Relaxed structures: IrPdSi2

Films of IrPdSi2 with (100) faces were cut to different thicknesses. Each has the bulk's composition, and bare surfaces. Indices refer to the conventional cell of the ordered crystal (Pmn21). The in-plane lattice was held at the bulk's, and all atoms relaxed.

The (100) surface of IrPdSi2 (Pmn21), 5.3 Å film, relaxed in PBEsol (VASP):
12
Lattice="5.4246 0 0 0 6.035 0 0 0 16.5023" pbc="T T F"
Pd 4.132 4.23 6.55
Si 5.071 0.373 6.575
Si 2.321 2.694 6.655
Ir 1.397 4.817 6.714
Pd 1.33 1.198 8.251
Ir 4.038 1.769 8.251
Si 0.278 3.484 8.251
Si 3.065 5.531 8.251
Si 2.321 2.694 9.848
Ir 1.397 4.817 9.788
Si 5.071 0.373 9.927
Pd 4.132 4.23 9.953
